Relaxed structures: MgCdGa4O8

In MgCdGa4O8, a fraction x of the Ga atoms was replaced by Al. Every composition used one cell of 14 atoms with 4 of these sites, and the atoms and the lattice relaxed.

MgCdAl2Ga2O8 (Imm2), relaxed in PBEsol (VASP):
{"group": "Imm2", "cell": {"a": 5.867, "b": 5.981, "c": 8.404}, "sites": [["Al", "4c", 0.2491, 0.5, 0.6256], ["Cd", "2b", 0, 0.5, 0.2452], ["Ga", "4d", 0, 0.2504, 0.8747], ["Mg", "2a", 0, 0, 0.5008], ["O", "4c", 0.2189, 0, 0.8992], ["O", "4c", 0.2294, 0.5, 0.8575], ["O", "4d", 0, 0.2063, 0.1112], ["O", "4d", 0, 0.281, 0.6338]]}
